Relaxed structures: MgZn4Al2

In MgZn4Al2, every Mg atom was replaced by Ag, Cd or In. Each began in the structure of MgZn4Al2, and the atoms and the lattice relaxed within its symmetry.

MgZn4Al2 (C2/m), relaxed in r2SCAN:
{"group": "C2/m", "cell": {"a": 8.36, "b": 6.609, "c": 5.135, "beta": 127.76}, "sites": [["Al", "4i", 0.0005, 0.5, 0.7505], ["Mg", "2a", 0, 0, 0], ["Zn", "8j", 0.1947, 0.1947, 0.6946]]}

CdZn4Al2 (C2/m), relaxed in r2SCAN:
{"group": "C2/m", "cell": {"a": 8.408, "b": 6.636, "c": 5.212, "beta": 127.85}, "sites": [["Al", "4i", 0.0011, 0.5, 0.7512], ["Cd", "2a", 0, 0, 0], ["Zn", "8j", 0.1953, 0.1954, 0.6948]]}

InZn4Al2 (C2/m), relaxed in r2SCAN:
{"group": "C2/m", "cell": {"a": 8.388, "b": 6.6, "c": 5.408, "beta": 128.31}, "sites": [["Al", "4i", 0.0059, 0.5, 0.7557], ["In", "2a", 0, 0, 0], ["Zn", "8j", 0.1958, 0.1957, 0.6911]]}

AgZn4Al2 (C2/m), held on the lattice of MgZn4Al2, relaxed in PBEsol:
{"group": "C2/m", "cell": {"a": 8.345, "b": 6.601, "c": 5.132, "beta": 127.69}, "sites": [["Ag", "2a", 0, 0, 0], ["Al", "4i", 0.0002, 0.5, 0.7502], ["Zn", "8j", 0.1965, 0.1965, 0.6968]]}

AgZn4Al2 (C2/m), held on the lattice of MgZn4Al2, relaxed in r2SCAN:
{"group": "C2/m", "cell": {"a": 8.361, "b": 6.608, "c": 5.135, "beta": 127.77}, "sites": [["Ag", "2a", 0, 0, 0], ["Al", "4i", 0.0003, 0.5, 0.2503], ["Zn", "8j", 0.1957, 0.1957, 0.6961]]}
